Relaxed structures: SiC

In SiC, every C atom was replaced by Ge or Sn. Each began in the structure of SiC, and the atoms and the lattice relaxed within its symmetry.

SiGe (Pnnm), relaxed in PBEsol (VASP):
{"group": "Pnnm", "cell": {"a": 6.444, "b": 6.745, "c": 3.908}, "sites": [["Ge", "4g", 0.0674, 0.8299, 0.5], ["Si", "4g", 0.0588, 0.336, 0]]}

SiGe (Pnnm), relaxed in LDA (Quantum ESPRESSO):
{"group": "Pnnm", "cell": {"a": 6.396, "b": 6.69, "c": 3.878}, "sites": [["Ge", "4g", 0.0672, 0.8299, 0.5], ["Si", "4g", 0.0591, 0.3359, 0]]}
